Computed properties of Hg2SeS (C2/m)

Hg2SeS was modelled from Pb2SeTe (C2/m; itself made from PbSe by substitution) by replacing Te by S, then replacing Pb by Hg.

We optimised the atoms and lattice with plane-wave r2SCAN in our DFT code, keeping the symmetry. For comparison we relaxed it with the hybrid HSE06 (our DFT code) and PBEsol (our DFT code).

Computing times, on virtual CPUs of a shared AMD EPYC server
Method | k-points | One run
r2SCAN (our DFT code) | 9×9×5 | 3.3 min on 1 CPU
PBEsol (our DFT code) | 9×9×5 | 1.8 min on 1 CPU
TASK (GPAW) | 9×9×5 | not given
r2SCAN+SOC (our DFT code) | 9×9×5 | 3.2 min on 4 CPUs
r2SCANh+SOC (our DFT code) | 5×5×3 | 2 min on 16 CPUs
HSE06 (our DFT code) | 9×9×5 | 50 s on 16 CPUs
One run is the wall time to compute the 8-atom cell from scratch, at fixed geometry with those k-points, plus any analysis of its bands, orbitals and charges, which differs between methods. Semilocal runs correct the energies, forces and stresses of r2SCANh+SOC (our DFT code) for a coarse k-mesh, and a single run's time leaves them out.

A machine-learned potential finds that this structure, once disturbed, distorts and gains at least 66 meV per atom. Spin-orbit coupling is left out of the properties listed below, though the crystal holds Hg. The formation energy's elemental references include the S8 molecule.

The crystal is monoclinic (C2/m). Its primitive cell in fractional coordinates:
a, b, c = 7.312, 7.312, 7.539 Å; α, β, γ = 108.47°, 108.47°, 31.67°
Se 0.862 0.862 0.1912
Se 0.138 0.138 0.8088
S 0.3756 0.3756 0.6955
S 0.6244 0.6244 0.3045
Hg 0.7598 0.7598 0.7464
Hg 0.2402 0.2402 0.2536
Hg 0.5 0.5 0
Hg 0 0 0.5

Property | Method and value
Band gap (eV) | r2SCAN gives 0.43, HSE06 gives 0.76, PBEsol gives 0.00
Formation energy (eV/atom) | r2SCAN gives −0.165, HSE06 gives −0.157, PBEsol gives −0.117
Volume per atom (Å³) | r2SCAN gives 24.98, HSE06 gives 25.98, PBEsol gives 22.88
Harmonic-mean electron mass (m_e) | r2SCAN gives 0.501, HSE06 gives 0.323

In r2SCAN the valence edge is mainly Se p and S p; the conduction edge is mainly Se p and Hg s.

A sample of this composition has been made, with a cell that fits F-43m (Voronin et al., 2001).

At 0 K, r2SCAN finds it unstable, with imaginary vibration at the zone centre (down to 63i cm⁻¹), though PBEsol in the program VASP finds no imaginary vibration at the zone centre.